WTi2CrN4 (P-3m1)

This crystal was modelled from WMo2CrN4 (P-3m1; itself made from MoN by substitution) by replacing Mo by Ti.

Structure relaxed by PBE in the program VASP. Relaxed separately: the machine-learned potential SevenNet-0.

Computing times, on virtual CPUs of a shared server
Method | k-points | Work | Runs | Total CPU time
PBE (VASP) | 16×16×4 | 5 cells of 8 atoms, relaxed | 36 | 4.3 h
SevenNet-0 | n/a | 5 cells of 8 atoms, relaxed, some with phonons and elastic constants | 113 | 0.7 min
This crystal was computed as one of a series. A total includes any relaxation, mostly from another method's geometry, and further runs for band edges, spin states, other properties or references, whose cells and meshes can differ.

The density of states is a broadened average over interpolated bands, and can be 20% or more from the value at the Fermi level itself. Bulk WTi2CrN4 was computed with parallel spins. At its relaxed geometry under PBE, the lower of two antiparallel starts ends about 120 meV per magnetic atom lower, so the moment, gap and stability given are not the ground state's.

The crystal is trigonal (P-3m1). Its primitive cell in POSCAR format:
WTi2CrN4
1.0
1.4337 -2.4832 0
1.4337 2.4832 0
0 0 10.8173
N Cr Ti W
4 1 2 1
Direct
0.6667 0.3333 0.3863
0.3333 0.6667 0.6137
0.3333 0.6667 0.8681
0.6667 0.3333 0.1319
0 0 0.5
0 0 0.2613
0 0 0.7387
0 0 0

At 0 K, SevenNet-0 finds it unstable against strain.

Method | Formation energy (eV/atom) | Spin moment per atom (μB) | Volume per atom (Å³) | Density of states at E_F (states/eV per atom)
PBE | −0.914 | 0.26 | 9.63 | 0.44
SevenNet-0 | −0.981 | n/a | 9.63 | n/a

It has no band gap in PBE, and the states at the Fermi level are mainly Ti d and W d.